Relaxed structures: La2Y3ScTe6

The amount of Bi in La2Y3ScTe6 was varied, by putting it in place of one Y atom (site 2 of 2) in cells of 36 and 24 atoms. In each cell the atoms and the lattice relaxed.

La2Y3ScTe6 (C2/m), relaxed in r2SCAN:
{"group": "C2/m", "cell": {"a": 19.236, "b": 4.384, "c": 8.873, "beta": 103.36}, "sites": [["La", "4i", 0.1681, 0.5, 0.8347], ["Sc", "2c", 0, 0, 0.5], ["Te", "4i", 0.0059, 0.5, 0.2623], ["Te", "4i", 0.1593, 0, 0.5679], ["Te", "4i", 0.1614, 0, 0.093], ["Y", "2a", 0, 0, 0], ["Y", "4i", 0.1746, 0.5, 0.3368]]}

La2Y3ScTe6 (C2/m), relaxed in HSE03:
{"group": "C2/m", "cell": {"a": 19.175, "b": 4.349, "c": 8.838, "beta": 103.05}, "sites": [["La", "4i", 0.1702, 0.5, 0.8356], ["Sc", "2c", 0, 0, 0.5], ["Te", "4i", 0.0061, 0.5, 0.2634], ["Te", "4i", 0.1572, 0, 0.5665], ["Te", "4i", 0.1602, 0, 0.0929], ["Y", "2a", 0, 0, 0], ["Y", "4i", 0.1775, 0.5, 0.3384]]}

La2Y3ScTe6 (C2/m), relaxed in HSE06:
{"group": "C2/m", "cell": {"a": 19.194, "b": 4.344, "c": 8.82, "beta": 103.02}, "sites": [["La", "4i", 0.1713, 0.5, 0.836], ["Sc", "2c", 0, 0, 0.5], ["Te", "4i", 0.0058, 0.5, 0.2633], ["Te", "4i", 0.1565, 0, 0.5659], ["Te", "4i", 0.1595, 0, 0.0926], ["Y", "2a", 0, 0, 0], ["Y", "4i", 0.1785, 0.5, 0.3389]]}

Bi substituting for Y (site 2 of 2) in La2Y3ScTe6 (C2/m), 11.1% Bi, relaxed in PBEsol:
36
Lattice="-1.9372 4.4055 8.3486 -9.6218 6.5974 -0.0983 -9.6153 -6.5876 -0.112" pbc="T T T"
Y -9.614 2.157 -0.1
Te -16.259 -0.086 0.519
Te -6.639 -2.218 0.707
Te -6.67 2.317 0.747
La -13.134 4.449 1.236
La -3.488 2.15 1.266
La -13.232 0.027 1.533
Te -9.974 -4.395 2.072
Te -10.081 0.005 2.069
Te -9.975 4.387 2.07
Y -7.095 0.03 2.662
Y -16.422 2.025 2.769
Y -6.759 4.584 2.954
Te -4.236 0.04 3.441
Te -13.297 -2.408 3.534
Te -13.299 2.389 3.578
Sc -11.182 6.592 4.031
Sc -10.445 -2.152 4.05
Sc -10.442 2.175 4.124
Te -8.451 6.581 4.459
Te -17.167 4.392 4.556
Te -7.553 2.233 4.699
Bi -14.998 0.074 4.981
Y -14.162 4.532 5.442
Y -4.56 2.067 5.61
Te -11.07 0.013 6.049
Te -11.069 4.409 6.067
Te -11.081 8.779 6.078
La -17.398 2.063 6.637
La -7.834 4.534 6.832
La -7.928 0.004 6.902
Te -4.722 4.394 7.477
Te -14.379 2.36 7.556
Te -14.483 6.532 7.615
Y -11.513 -2.159 8.203
Y -11.491 2.209 8.23

Bi substituting for Y (site 2 of 2) in La2Y3ScTe6 (C2/m), 11.1% Bi, relaxed in r2SCAN:
36
Lattice="-2.0164 4.5851 8.4789 -9.735 6.8314 -0.0164 -9.7146 -6.802 -0.0742" pbc="T T T"
Y -9.626 -6.709 -0.038
Te -16.38 -0.087 0.626
Te -6.685 -2.232 0.706
Te -6.698 2.332 0.744
La -3.44 2.221 1.139
La -13.245 4.582 1.362
La -13.424 0.066 1.949
Te -10.046 4.382 2.03
Te -10.072 -4.386 2.061
Te -10.175 0.034 2.156
Y -7.148 0.015 2.748
Y -16.699 2.128 2.9
Y -6.954 4.731 3.032
Te -13.534 -2.647 3.548
Te -4.194 0.081 3.456
Te -13.536 2.617 3.761
Sc -10.605 -2.202 4.151
Sc -10.595 2.287 4.234
Te -8.701 6.807 4.412
Te -17.369 4.592 4.748
Sc -11.43 6.974 4.729
Te -7.626 2.278 4.788
Bi -15.321 0.058 5.085
Y -14.312 4.814 5.649
Y -4.58 2.068 5.755
Te -11.24 0.052 6.191
Te -11.207 4.515 6.236
Te -11.218 9.282 6.388
La -17.646 2.072 6.696
La -7.936 4.767 6.817
La -8.088 0.046 7.047
Te -4.802 4.452 7.624
Te -14.681 2.667 7.869
Te -14.753 6.741 7.922
Y -11.738 6.784 8.324
Y -11.683 2.357 8.355

Bi substituting for Y (site 2 of 2) in La2Y3ScTe6 (C2/m), 11.1% Bi, relaxed in HSE03:
36
Lattice="-1.9502 4.4857 8.4348 -9.7563 6.6854 -0.0986 -9.756 -6.6852 -0.1427" pbc="T T T"
Y -9.746 2.195 -0.07
Te -16.499 -0.121 0.512
Te -6.785 -2.232 0.695
Te -6.774 2.349 0.753
La -3.545 2.121 1.206
La -13.378 4.514 1.212
La -13.451 0.08 1.618
Te -10.129 -4.433 2.03
Te -10.206 -0.013 2.089
Te -10.153 4.443 2.064
Y -7.139 0.028 2.678
Y -16.648 2.035 2.815
Y -6.831 4.687 3.053
Te -13.49 -2.517 3.463
Te -4.27 0.049 3.479
Te -13.476 2.496 3.61
Sc -11.3 6.677 3.926
Sc -10.634 -2.183 4.091
Sc -10.612 2.233 4.185
Te -8.593 6.687 4.502
Te -17.44 4.466 4.599
Te -7.681 2.255 4.726
Bi -15.207 0.077 5.018
Y -14.379 4.608 5.484
Y -4.638 2.107 5.664
Te -11.15 0.007 6.098
Te -11.221 4.521 6.125
Te -11.232 8.883 6.12
La -17.583 2.044 6.654
La -7.872 4.635 6.865
La -7.971 0.031 7.019
Te -4.734 4.424 7.534
Te -14.592 2.486 7.69
Te -14.632 6.627 7.695
Y -11.652 -2.181 8.244
Y -11.659 2.221 8.231

Bi substituting for Y (site 2 of 2) in La2Y3ScTe6 (C2/m), 11.1% Bi, relaxed in HSE06:
36
Lattice="-1.9521 4.4793 8.434 -9.7619 6.6728 -0.0962 -9.7617 -6.6728 -0.1433" pbc="T T T"
Y -9.759 2.198 -0.047
Te -16.512 -0.127 0.515
Te -6.797 -2.229 0.695
Te -6.788 2.349 0.755
La -3.557 2.122 1.195
La -13.4 4.484 1.222
La -13.456 0.096 1.584
Te -10.144 -4.424 2.025
Te -10.21 -0.025 2.081
Te -10.172 4.445 2.072
Y -7.134 0.03 2.681
Y -16.638 2.02 2.826
Y -6.825 4.689 3.067
Te -13.494 -2.496 3.451
Te -4.268 0.053 3.468
Te -13.478 2.473 3.625
Sc -11.31 6.678 3.928
Sc -10.647 -2.144 4.12
Sc -10.618 2.201 4.176
Te -8.602 6.677 4.504
Te -17.458 4.456 4.597
Te -7.692 2.252 4.726
Bi -15.227 0.067 5.059
Y -14.392 4.604 5.47
Y -4.646 2.11 5.653
Te -11.152 0.011 6.108
Te -11.23 4.521 6.125
Te -11.242 8.861 6.115
La -17.59 2.038 6.657
La -7.868 4.632 6.864
La -7.965 0.028 7.028
Te -4.732 4.399 7.554
Te -14.594 2.488 7.68
Te -14.631 6.624 7.676
Y -11.646 -2.183 8.225
Y -11.665 2.213 8.216

Bi substituting for Y (site 2 of 2) in La2Y3ScTe6 (C2/m), 16.7% Bi, relaxed in PBEsol:
24
Lattice="-0.0023 8.7372 -0.0252 1.9747 0.0239 -8.3786 -9.6907 -2.1817 -0.0717" pbc="T T T"
Te -4.678 2.272 -7.653
Te -4.711 6.542 -7.646
La -1.513 6.626 -7.189
La -1.607 2.108 -6.829
Te -8.116 0.067 -6.3
Te -8.051 4.411 -6.296
Y -5.026 0.018 -5.618
Y -4.794 4.473 -5.413
Te -1.752 4.534 -4.839
Te -2.196 -0.215 -4.729
Sc 0.518 0.09 -4.308
Sc -8.648 2.214 -4.303
Te -6.408 6.601 -3.902
Te -5.665 2.188 -3.645
Y -2.545 2.233 -3.008
Bi -3.544 6.283 -2.609
Te -9.15 0.042 -2.292
Te -9.171 4.392 -2.28
La -5.922 -0.086 -1.451
La -5.969 4.449 -1.518
Te -2.778 0.2 -0.813
Te -2.756 4.141 -0.675
Y -9.617 -2.14 -0.09
Y -9.565 2.205 -0.112
